VAu3 (I4/mmm)

VAu3 was built from VPd3 (I4/mmm) by replacing Pd by Au.

Structure relaxed by r2SCAN in our DFT code. Also run on that structure: the hybrid HSE06 (our DFT code). Relaxed separately: PBEsol (our DFT code) and the machine-learned potential MACE-MPA-0.

Computing times, on virtual CPUs of a shared AMD EPYC server
Method | k-points | One run
r2SCAN (our DFT code) | 13×13×13 | 1.7 min on 1 CPU
r2SCAN (VASP) | 13×13×13 | not given
PBEsol (our DFT code) | 13×13×13 | 69 s on 1 CPU
mBEEF (VASP) | 13×13×13 | not given
r2SCAN (our DFT code, second run) | 13×13×13 | 1.9 min on 2 CPUs
HSE06 (our DFT code) | 11×11×11 | 60 s on 16 CPUs
HSEsol (our DFT code) | 11×11×11 | 75 s on 16 CPUs
MACE-MPA-0 | n/a | under 1 s on 1 CPU
PBEsol+DMFT (w2dynamics) | 14×14×14 | not given
One run is the wall time to compute the 4-atom cell from scratch, at fixed geometry with those k-points, plus any analysis of its bands, orbitals and charges, which differs between methods. DMFT's k-points and times are for primitive cells, which can have fewer atoms, and one run covers its bands and all the iterations of its loop.

r2SCAN tends to overstate a metal's moments. The Fermi velocity is from interpolated bands, which at times puts it 10 to 20% too low. HSE06 tends to make a metal's bands too wide and its moments too large, so a GGA is often nearer to measurement. The density of states is a broadened average over interpolated bands, and can be 20% or more from the value at the Fermi level itself. Bulk VAu3 was computed with parallel spins. At its relaxed geometry under PBEsol, the lower of two antiparallel starts ends about 130 meV per magnetic atom lower, so the moment, gap and stability given are not the ground state's. That test may not hold for r2SCAN, which finds much larger moments.

The crystal is tetragonal (I4/mmm). Its primitive cell in fractional coordinates:
a, b, c = 4.925, 4.925, 4.925 Å; α, β, γ = 130.36°, 130.36°, 72.82°
V 0 0 0
Au 0.5 0.5 0
Au 0.75 0.25 0.5
Au 0.25 0.75 0.5

Property | r2SCAN | HSE06 | PBEsol | MACE-MPA-0
Formation energy (eV/atom) | −0.056 | n/a | 0.034 | 0.052
Spin moment per atom (μB) | 0.66 | 0.67 | 0.55 | n/a
Volume per atom (Å³) | 16.94 | n/a | 16.28 | 17.17
Bulk modulus (GPa) | n/a | n/a | 167 | 137
Density of states at E_F (states/eV per atom) | 0.74 | 0.34 | 1.09 | n/a
Shear modulus (GPa) | n/a | n/a | 46 | 38
Debye temperature from elasticity (K) | n/a | n/a | 221 | 202
Highest phonon at Γ (cm⁻¹) | n/a | n/a | 188 | 153
Mean Fermi velocity (10⁵ m/s) | 3.4 | n/a | 2.1 | n/a

It has no band gap in r2SCAN, and the states at the Fermi level are mainly V d. It has none in HSE06 or HSEsol either. Dynamical mean-field theory (PBEsol+DMFT in w2dynamics; U = 4.9 eV and J = 0.64 eV on V d) describes the paramagnet at 600 K. Such results depend on U and J. The paramagnet is a bad metal, in which d electrons of V scatter too strongly to form quasiparticles, so it has no mass enhancement. It has unscreened d moments of up to 3.0 μB.

At 0 K, PBEsol finds no imaginary vibration at the zone centre.